Trigonal Ga5Al2PAs6 from first principles

The starting structure is that of GaAs (F-43m), with 2/7 of the Ga replaced by Al and 1/7 of the As replaced by P in one ordered arrangement.

PBEsol: plane-wave DFT (VASP), gave the structure
HSE03: hybrid DFT (VASP), at the PBEsol geometry
SevenNet-0: machine-learned potential, relaxed for itself

Computing times, on virtual CPUs of a shared server
Method | k-points | Work | Runs | Total CPU time
PBEsol (VASP) | 7×7×1 | 3 cells of 14 atoms, relaxed | 30 | 51 min
SCAN (VASP) | 7×7×1 | 3 cells of 14 atoms, fixed geometry | 17 | 2.6 h
HSE03 (VASP) | 4×4×1 | 2 cells of 14 atoms, fixed geometry | 2 | 2 h
This crystal was computed as one of a series. A total includes any relaxation, mostly from another method's geometry, and further runs for band edges, spin states, other properties or references, whose cells and meshes can differ.

The formation energy's elemental references include orthorhombic P.

The crystal is trigonal (R3m). Its primitive cell in extended XYZ format, in Å:
14
Lattice="-1.9935 3.4528 0 -3.9869 0 0 1.9935 1.1509 22.7697" pbc="T T T"
Al -1.993 3.453 19.603
Al -1.993 3.453 9.762
P -1.993 1.151 20.325
Ga -1.993 1.151 22.692
Ga 0 2.302 16.313
Ga -1.993 1.151 13.042
Ga -3.987 2.302 6.471
Ga -1.993 1.151 3.201
As -1.993 3.453 17.142
As 0 2.302 13.865
As -1.993 1.151 10.587
As -1.993 3.453 7.302
As -3.987 2.302 4.023
As -1.993 1.151 0.752

Property | Method and value
Band gap (eV) | PBEsol gives 0.79, HSE03 gives 1.59
Formation energy (eV/atom) | PBEsol gives −0.360, SevenNet-0 gives −0.408
Volume per atom (Å³) | PBEsol gives 22.39, SevenNet-0 gives 23.24
Bulk modulus (GPa) | SevenNet-0 gives 64
Harmonic-mean electron mass (m_e) | PBEsol gives 0.053
Harmonic-mean hole mass (m_e) | PBEsol gives 0.13

In PBEsol the gap is direct; the valence edge is mainly As p; the conduction edge is mainly Ga s and As s.

At 0 K, SevenNet-0 finds no imaginary vibration in a supercell of 56 atoms.